Relaxed structures: TaReS4

In TaReS4, one S atom in 24 (site 3 of 4) was replaced by Cl or Br. All runs used one cell of 36 atoms, in which the atoms and the lattice relaxed.

TaReS4 (P-1), relaxed in r2SCAN+D3(BJ):
{"group": "P-1", "cell": {"a": 6.393, "b": 6.552, "c": 6.592, "alpha": 119.35, "beta": 90.55, "gamma": 105.46}, "sites": [["Re", "2i", 0.496, 0.5151, 0.2121], ["S", "2i", 0.2155, 0.2464, 0.8803], ["S", "2i", 0.2445, 0.7446, 0.3754], ["S", "2i", 0.2592, 0.7383, 0.867], ["S", "2i", 0.2957, 0.2662, 0.3816], ["Ta", "2i", 0.4942, 0.0468, 0.7685]]}

TaReS4 (P-1), relaxed in rVV10:
{"group": "P-1", "cell": {"a": 6.419, "b": 6.647, "c": 6.69, "alpha": 119.48, "beta": 90.45, "gamma": 105.73}, "sites": [["Re", "2i", 0.4956, 0.514, 0.2127], ["S", "2i", 0.2124, 0.2449, 0.8791], ["S", "2i", 0.2414, 0.7439, 0.3764], ["S", "2i", 0.2556, 0.7378, 0.8668], ["S", "2i", 0.2922, 0.2645, 0.3811], ["Ta", "2i", 0.4956, 0.0478, 0.7692]]}

TaReS4 (P-1), relaxed in HSE06+D3(BJ):
{"group": "P-1", "cell": {"a": 6.212, "b": 6.475, "c": 6.492, "alpha": 119.33, "beta": 90.51, "gamma": 105.9}, "sites": [["Re", "2i", 0.4966, 0.5137, 0.21], ["S", "2i", 0.2051, 0.2398, 0.8768], ["S", "2i", 0.2361, 0.7389, 0.3707], ["S", "2i", 0.2499, 0.7332, 0.8643], ["S", "2i", 0.2896, 0.2639, 0.3801], ["Ta", "2i", 0.4916, 0.0445, 0.7677]]}

Cl substituting for S (site 3 of 4) in TaReS4 (P-1), 1 in 24, relaxed in r2SCAN+D3(BJ):
36
Lattice="4.839 -1.1277 6.0965 -5.0267 4.6294 6.1965 -5.064 -6.7678 6.0415" pbc="T T T"
Ta -1.579 1.141 3.007
S -3.359 -0.093 4.31
Cl -0.023 -0.072 4.562
S -1.76 -2.938 4.739
S -5.037 -4.926 7.396
S -1.818 -4.988 7.541
S -1.746 0.815 7.47
S -5.066 0.7 7.644
S -3.485 -2.138 7.668
S 3.095 -2.129 7.733
S 1.451 0.766 7.689
S -0.148 -2.097 7.903
S -3.412 3.631 8.013
Ta 0.048 -5.706 9.052
Re -3.499 -5.588 9.079
Re 1.555 -3.396 9.165
Re -5.038 -3.348 9.169
Ta -2.014 -3.268 9.194
Ta -3.142 -0.176 9.151
Re -0.357 -0.003 9.208
Re -6.808 0.101 9.172
Ta -5.266 2.393 9.212
Re -1.567 2.411 9.205
S -1.828 -6.877 10.344
S -5.107 -1.183 10.421
S -6.775 -3.958 10.692
S -0.172 -4 10.706
S -1.742 -1.218 10.723
S -8.357 -1.081 10.69
S -3.392 1.676 10.694
S -3.544 -4.036 10.868
S -0.187 1.596 10.951
S -3.453 -0.318 13.568
S -5.251 -3.135 13.733
S -1.893 -3.184 14.026
Ta -3.852 -4.166 15.323

Cl substituting for S (site 3 of 4) in TaReS4 (P-1), 1 in 24, relaxed in rVV10:
36
Lattice="4.8996 -1.1451 6.1109 -5.1019 4.6893 6.2186 -5.1437 -6.8682 6.0694" pbc="T T T"
Ta -1.61 1.161 3.015
S -3.401 -0.095 4.346
Cl -0.031 -0.076 4.598
S -1.781 -2.981 4.779
S -5.125 -5.003 7.403
S -1.783 0.816 7.475
S -1.855 -5.066 7.551
S -3.543 -2.169 7.681
S 3.13 -2.162 7.74
S -5.146 0.702 7.651
S 1.465 0.774 7.688
S -0.161 -2.134 7.915
S -3.476 3.674 8.021
Ta 0.038 -5.793 9.084
Re -3.561 -5.674 9.112
Re -5.122 -3.398 9.205
Re 1.567 -3.447 9.197
Ta -2.054 -3.319 9.226
Ta -3.195 -0.184 9.186
Re -0.365 -0.01 9.239
Re -6.911 0.089 9.206
Ta -5.349 2.415 9.242
Re -1.604 2.441 9.233
S -1.866 -6.977 10.397
S -5.186 -1.205 10.478
S -3.452 1.695 10.748
S -0.187 -4.06 10.76
S -6.88 -4.02 10.756
S -1.772 -1.24 10.778
S -8.484 -1.108 10.75
S -3.602 -4.096 10.928
S -0.197 1.62 11.005
S -3.523 -0.334 13.592
S -5.345 -3.191 13.765
S -1.939 -3.239 14.052
Ta -3.923 -4.236 15.375

Cl substituting for S (site 3 of 4) in TaReS4 (P-1), 1 in 24, relaxed in HSE06+D3(BJ):
36
Lattice="4.7743 -1.1032 5.8917 -4.9515 4.5544 5.9866 -5.0073 -6.6784 5.8366" pbc="T T T"
Ta -1.57 1.124 2.895
S -3.312 -0.101 4.206
Cl -0.008 -0.07 4.447
S -1.736 -2.896 4.64
S -4.985 -4.867 7.086
S -1.808 -4.927 7.224
S -1.729 0.792 7.161
S -3.448 -2.119 7.347
S -5.003 0.679 7.338
S 3.043 -2.095 7.42
S 1.425 0.764 7.365
S -0.139 -2.062 7.593
S -3.358 3.574 7.7
Ta 0.021 -5.625 8.746
Re -3.469 -5.512 8.77
Ta -3.105 -0.196 8.836
Re -4.972 -3.31 8.856
Re 1.536 -3.347 8.859
Ta -1.972 -3.225 8.882
Re -0.342 0.008 8.895
Re -6.719 0.09 8.866
Ta -5.178 2.351 8.913
Re -1.548 2.364 8.896
S -1.821 -6.787 10.04
S -5.043 -1.181 10.112
S -6.685 -3.908 10.381
S -0.168 -3.936 10.408
S -1.704 -1.195 10.413
S -8.241 -1.072 10.393
S -3.335 1.644 10.398
S -3.492 -3.973 10.553
S -0.171 1.581 10.639
S -3.415 -0.326 13.058
S -5.198 -3.106 13.214
S -1.868 -3.135 13.508
Ta -3.801 -4.091 14.812

Br substituting for S (site 3 of 4) in TaReS4 (P-1), 1 in 24, relaxed in r2SCAN+D3(BJ):
36
Lattice="4.8387 -1.1041 6.1055 -5.0392 4.6619 6.2421 -5.08 -6.7587 6.0381" pbc="T T T"
Ta -1.572 1.159 3.029
S -3.376 -0.084 4.308
S -1.778 -2.959 4.727
Br -0.012 -0.087 4.743
S -5.053 -4.895 7.415
S -1.769 0.874 7.506
S -1.837 -4.959 7.55
S -3.5 -2.103 7.684
S -5.087 0.733 7.675
S 1.446 0.812 7.73
S 3.094 -2.086 7.755
S -0.162 -2.055 7.915
S -3.435 3.682 8.081
Ta 0.041 -5.679 9.047
Re -3.52 -5.558 9.102
Re 1.542 -3.365 9.166
Re -5.057 -3.314 9.185
Ta -2.025 -3.236 9.199
Ta -3.157 -0.143 9.174
Re -0.373 0.035 9.231
Re -6.836 0.128 9.198
Re -1.579 2.457 9.247
Ta -5.293 2.417 9.254
S -1.822 -6.855 10.341
S -5.126 -1.152 10.439
S -0.182 -3.978 10.706
S -6.792 -3.923 10.707
S -1.752 -1.192 10.738
S -8.381 -1.056 10.717
S -3.401 1.694 10.727
S -3.551 -3.987 10.879
S -0.195 1.627 10.981
S -3.476 -0.247 13.607
S -5.28 -3.075 13.773
S -1.917 -3.13 14.053
Ta -3.877 -4.114 15.353

Br substituting for S (site 3 of 4) in TaReS4 (P-1), 1 in 24, relaxed in rVV10:
36
Lattice="4.8991 -1.1157 6.12 -5.1159 4.7301 6.2713 -5.161 -6.8553 6.0618" pbc="T T T"
Ta -1.603 1.181 3.039
S -3.419 -0.085 4.346
S -1.8 -3.002 4.764
Br -0.018 -0.091 4.787
S -5.143 -4.962 7.42
S -1.81 0.887 7.517
S -1.876 -5.028 7.557
S -3.561 -2.123 7.696
S -5.169 0.744 7.687
S 1.459 0.831 7.734
S 3.13 -2.109 7.759
S -0.176 -2.082 7.928
S -3.5 3.736 8.095
Ta 0.029 -5.759 9.076
Re -3.584 -5.637 9.131
Re -5.141 -3.355 9.22
Re 1.556 -3.407 9.195
Ta -2.068 -3.277 9.23
Ta -3.211 -0.14 9.216
Re -6.942 0.125 9.236
Re -0.382 0.038 9.266
Ta -5.378 2.45 9.287
Re -1.617 2.499 9.281
S -1.861 -6.948 10.39
S -5.207 -1.168 10.499
S -6.9 -3.979 10.769
S -0.195 -4.03 10.756
S -1.784 -1.207 10.796
S -8.511 -1.076 10.781
S -3.463 1.721 10.787
S -3.608 -4.042 10.939
S -0.206 1.658 11.041
S -3.548 -0.247 13.636
S -5.376 -3.113 13.806
S -1.966 -3.17 14.083
Ta -3.951 -4.17 15.406

Br substituting for S (site 3 of 4) in TaReS4 (P-1), 1 in 24, relaxed in HSE06+D3(BJ):
36
Lattice="4.7766 -1.0832 5.9051 -4.9626 4.584 6.0298 -5.0198 -6.6698 5.8369" pbc="T T T"
Ta -1.563 1.139 2.915
S -3.327 -0.094 4.206
S -1.751 -2.914 4.629
Br 0.003 -0.087 4.617
S -4.995 -4.839 7.106
S -1.821 -4.9 7.236
S -1.751 0.847 7.201
S -3.458 -2.088 7.364
S 3.045 -2.061 7.442
S -5.019 0.705 7.367
S 1.424 0.807 7.41
S -0.148 -2.025 7.608
S -3.376 3.62 7.763
Ta 0.015 -5.6 8.747
Re -3.483 -5.484 8.794
Re -4.985 -3.278 8.874
Re 1.527 -3.321 8.867
Ta -1.979 -3.195 8.894
Ta -3.116 -0.168 8.864
Re -0.354 0.042 8.923
Re -6.744 0.114 8.892
Re -1.557 2.407 8.941
Ta -5.2 2.371 8.951
S -1.813 -6.766 10.047
S -5.06 -1.154 10.136
S -6.699 -3.877 10.398
S -0.174 -3.915 10.416
S -1.712 -1.172 10.436
S -8.264 -1.046 10.422
S -3.343 1.659 10.433
S -3.497 -3.93 10.569
S -0.177 1.609 10.674
S -3.431 -0.266 13.101
S -5.219 -3.051 13.258
S -1.884 -3.088 13.54
Ta -3.82 -4.043 14.85
